Relaxed structures: MgZnO2

One point defect at a time was put into MgZnO2: O vacancy; Mg vacancy; Zn vacancy. The perfect cell has 32 atoms. Its lattice was held, and the atoms relaxed.

A neutral Mg vacancy in MgZnO2 (P-4m2), 32-atom cell, spin-polarized, relaxed in PBE:
{"group": "I-42m", "cell": {"a": 9.283, "c": 9.096}, "sites": [["Mg", "2a", 0, 0, 0], ["Mg", "4c", 0, 0.5, 0], ["Mg", "8i", 0.248, 0.248, 0.4965], ["O", "8i", 0.1262, 0.1262, 0.1203], ["O", "8i", 0.1376, 0.1376, 0.6416], ["O", "16j", 0.123, 0.3749, 0.3765], ["Zn", "16j", 0.0016, 0.2489, 0.2487]]}

A neutral Zn vacancy in MgZnO2 (P-4m2), 32-atom cell, spin-polarized, relaxed in PBE:
{"group": "I-42m", "cell": {"a": 9.283, "c": 9.096}, "sites": [["Mg", "16j", 0.0022, 0.2508, 0.751], ["O", "8i", 0.123, 0.123, 0.6272], ["O", "8i", 0.1425, 0.1425, 0.1397], ["O", "16j", 0.1233, 0.3745, 0.3743], ["Zn", "2b", 0, 0, 0.5], ["Zn", "4c", 0, 0.5, 0], ["Zn", "8i", 0.2485, 0.2485, 0.4989]]}
